Relaxed structures: YCu2Bi2Te2O4

In YCu2Bi2Te2O4, every Bi atom was replaced by P, Sc or As. Each began in the structure of YCu2Bi2Te2O4, and the atoms and the lattice relaxed within its symmetry.

YCu2Bi2Te2O4 (I4/mmm), relaxed in rev-vdW-DF2 (VASP):
{"group": "I4/mmm", "cell": {"a": 3.915, "c": 26.303}, "sites": [["Bi", "4e", 0, 0, 0.4056], ["Cu", "4d", 0, 0.5, 0.25], ["O", "8g", 0, 0.5, 0.052], ["Te", "4e", 0, 0, 0.1837], ["Y", "2a", 0, 0, 0]]}

YCu2P2Te2O4 (I4/mmm), unstable to distortion according to a learned potential, relaxed in rev-vdW-DF2 (VASP):
{"group": "I4/mmm", "cell": {"a": 3.646, "c": 25.984}, "sites": [["Cu", "4d", 0, 0.5, 0.25], ["O", "8g", 0, 0.5, 0.0554], ["P", "4e", 0, 0, 0.4173], ["Te", "4e", 0, 0, 0.1776], ["Y", "2a", 0, 0, 0]]}

YCu2Sc2Te2O4 (I4/mmm), relaxed in rev-vdW-DF2 (VASP):
{"group": "I4/mmm", "cell": {"a": 3.802, "c": 24.983}, "sites": [["Cu", "4d", 0, 0.5, 0.25], ["O", "8g", 0, 0.5, 0.0557], ["Sc", "4e", 0, 0, 0.4137], ["Te", "4e", 0, 0, 0.1765], ["Y", "2a", 0, 0, 0]]}

YCu2As2Te2O4 (I4/mmm), unstable to distortion according to a learned potential, relaxed in rev-vdW-DF2 (VASP):
{"group": "I4/mmm", "cell": {"a": 3.741, "c": 25.609}, "sites": [["As", "4e", 0, 0, 0.4112], ["Cu", "4d", 0, 0.5, 0.25], ["O", "8g", 0, 0.5, 0.055], ["Te", "4e", 0, 0, 0.1784], ["Y", "2a", 0, 0, 0]]}

YCu2Sc2Te2O4 (I4/mmm), held on the lattice of YCu2Bi2Te2O4, relaxed in r2SCAN+D3(BJ) (VASP):
{"group": "I4/mmm", "cell": {"a": 3.894, "c": 26.102}, "sites": [["Cu", "4d", 0, 0.5, 0.25], ["O", "8g", 0, 0.5, 0.0535], ["Sc", "4e", 0, 0, 0.4188], ["Te", "4e", 0, 0, 0.1817], ["Y", "2a", 0, 0, 0]]}

YCu2Sc2Te2O4 (I4/mmm), held on the lattice of YCu2Bi2Te2O4, relaxed in rev-vdW-DF2 (VASP):
{"group": "I4/mmm", "cell": {"a": 3.915, "c": 26.303}, "sites": [["Cu", "4d", 0, 0.5, 0.25], ["O", "8g", 0, 0.5, 0.0531], ["Sc", "4e", 0, 0, 0.4197], ["Te", "4e", 0, 0, 0.181], ["Y", "2a", 0, 0, 0]]}
